Relaxed structures: HgSe

The amount of B in HgSe was varied, by putting it in place of one Hg atom in cells of 32, 16 and 8 atoms. In each cell the atoms and the lattice relaxed.

B substituting for Hg in HgSe (F-43m), 6.25% B, relaxed in r2SCAN (our DFT code):
{"group": "I-43m", "cell": {"a": 12.229}, "sites": [["B", "2a", 0, 0, 0], ["Hg", "6b", 0, 0, 0.5], ["Hg", "24g", 0.0049, 0.2415, 0.7585], ["Se", "8c", 0.0998, 0.0998, 0.0998], ["Se", "24g", 0.1205, 0.3707, 0.3707]]}

B substituting for Hg in HgSe (F-43m), 6.25% B, relaxed in PBEsol (Quantum ESPRESSO):
{"group": "I-43m", "cell": {"a": 12.135}, "sites": [["B", "2a", 0, 0, 0], ["Hg", "6b", 0, 0, 0.5], ["Hg", "24g", 0.0057, 0.2414, 0.7586], ["Se", "8c", 0.1003, 0.1003, 0.1003], ["Se", "24g", 0.1198, 0.3711, 0.3711]]}

B substituting for Hg in HgSe (F-43m), 6.25% B, relaxed in SG4 (VASP):
{"group": "I-43m", "cell": {"a": 12.138}, "sites": [["B", "2a", 0, 0, 0], ["Hg", "6b", 0, 0, 0.5], ["Hg", "24g", 0.0065, 0.2409, 0.7591], ["Se", "8c", 0.1, 0.1, 0.1], ["Se", "24g", 0.1193, 0.3708, 0.3708]]}

B substituting for Hg in HgSe (F-43m), 6.25% B, relaxed in HSE06 (VASP):
{"group": "I-43m", "cell": {"a": 12.239}, "sites": [["B", "2a", 0, 0, 0], ["Hg", "6b", 0, 0, 0.5], ["Hg", "24g", 0.0056, 0.242, 0.758], ["Se", "8c", 0.0998, 0.0998, 0.0998], ["Se", "24g", 0.1208, 0.3707, 0.3707]]}

B substituting for Hg in HgSe (F-43m), 12.5% B, relaxed in r2SCAN (our DFT code):
16
Lattice="0.0657 6.4352 6.0864 5.881 0.0376 6.1132 5.7348 6.3163 0.1794" pbc="T T T"
Hg 0.494 2.674 2.194
Hg 5.296 3.502 2.544
Hg 3.15 6.378 3.526
Hg 8.808 6.67 4.403
Se 4.715 4.741 4.894
Se 6.736 8.015 4.935
Hg 2.521 3.611 5.576
B 5.858 12.668 6.353
Hg 5.765 6.351 7.282
Se 10.331 7.502 7.398
Se 7.101 11.599 7.588
Se 7.712 4.793 7.664
Se 3.911 7.976 7.836
Se 6.989 7.632 10.876
Se 10.779 11.516 11.027
Hg 8.912 9.5 11.4

B substituting for Hg in HgSe (F-43m), 12.5% B, relaxed in PBEsol (Quantum ESPRESSO):
16
Lattice="0.0623 6.403 6.1104 5.7159 0.0478 6.1249 5.5533 6.255 0.2104" pbc="T T T"
Hg 0.561 2.629 2.231
Hg 5.122 3.473 2.511
Hg 3.021 6.222 3.476
Hg 8.526 6.609 4.554
Se 4.645 4.719 4.897
Se 6.458 7.987 5.007
Hg 2.473 3.595 5.627
B 5.722 12.584 6.407
Hg 5.448 6.324 7.211
Se 10.032 7.454 7.421
Se 7.46 4.829 7.626
Se 6.952 11.531 7.663
Se 3.643 7.953 7.957
Se 6.822 7.592 10.888
Se 10.516 11.439 11.089
Hg 8.699 9.428 11.521

B substituting for Hg in HgSe (F-43m), 12.5% B, relaxed in SG4 (VASP):
16
Lattice="0.0841 6.4332 6.1362 5.6331 0.0185 6.204 5.4536 6.3153 0.2002" pbc="T T T"
Hg 0.574 2.622 2.231
Hg 4.981 3.521 2.433
Hg 3.006 6.262 3.543
Hg 8.404 6.69 4.586
Se 4.636 4.706 4.906
Se 6.317 8.061 5.038
Hg 2.443 3.613 5.639
B 5.639 12.678 6.44
Hg 5.386 6.326 7.199
Se 9.847 7.472 7.519
Se 6.862 11.613 7.686
Se 7.38 4.822 7.758
Se 3.576 7.961 8.007
Se 6.736 7.609 11.021
Se 10.375 11.506 11.195
Hg 8.577 9.486 11.658

B substituting for Hg in HgSe (F-43m), 12.5% B, relaxed in HSE06 (our DFT code):
16
Lattice="0.1495 6.4257 5.9783 6.2034 0.0172 6.1038 5.9845 6.3376 0.2201" pbc="T T T"
Hg 0.482 2.678 2.234
Hg 5.529 3.514 2.648
Hg 3.215 6.382 3.445
Hg 9.399 6.732 4.349
Se 4.786 4.778 4.854
Se 7.254 7.965 4.884
Hg 2.593 3.644 5.546
B 6.158 12.683 6.278
Hg 6.206 6.331 7.202
Se 10.904 7.524 7.449
Se 7.381 11.597 7.521
Se 8.076 4.718 7.605
Se 4.353 7.956 7.687
Se 7.431 7.628 10.828
Se 11.366 11.525 10.993
Hg 9.522 9.413 11.287

B substituting for Hg in HgSe (F-43m), 25% B, relaxed in r2SCAN (our DFT code):
{"group": "P-43m", "cell": {"a": 5.909}, "sites": [["B", "1a", 0, 0, 0], ["Hg", "3c", 0, 0.5, 0.5], ["Se", "4e", 0.2041, 0.2041, 0.7959]]}

B substituting for Hg in HgSe (F-43m), 25% B, relaxed in PBEsol (Quantum ESPRESSO):
{"group": "P-43m", "cell": {"a": 5.859}, "sites": [["B", "1a", 0, 0, 0], ["Hg", "3c", 0, 0.5, 0.5], ["Se", "4e", 0.2051, 0.2051, 0.7949]]}

B substituting for Hg in HgSe (F-43m), 25% B, relaxed in SG4 (VASP):
{"group": "P-43m", "cell": {"a": 5.857}, "sites": [["B", "1a", 0, 0, 0], ["Hg", "3c", 0, 0.5, 0.5], ["Se", "4e", 0.2047, 0.2047, 0.7953]]}

B substituting for Hg in HgSe (F-43m), 25% B, relaxed in r2SCAN+D3(BJ) (GPAW):
{"group": "P-43m", "cell": {"a": 5.884}, "sites": [["B", "1a", 0, 0, 0], ["Hg", "3c", 0, 0.5, 0.5], ["Se", "4e", 0.2042, 0.2042, 0.7958]]}

B substituting for Hg in HgSe (F-43m), 25% B, relaxed in HSE06 (our DFT code):
{"group": "P-43m", "cell": {"a": 5.902}, "sites": [["B", "1a", 0, 0, 0], ["Hg", "3c", 0, 0.5, 0.5], ["Se", "4e", 0.2042, 0.2042, 0.7958]]}
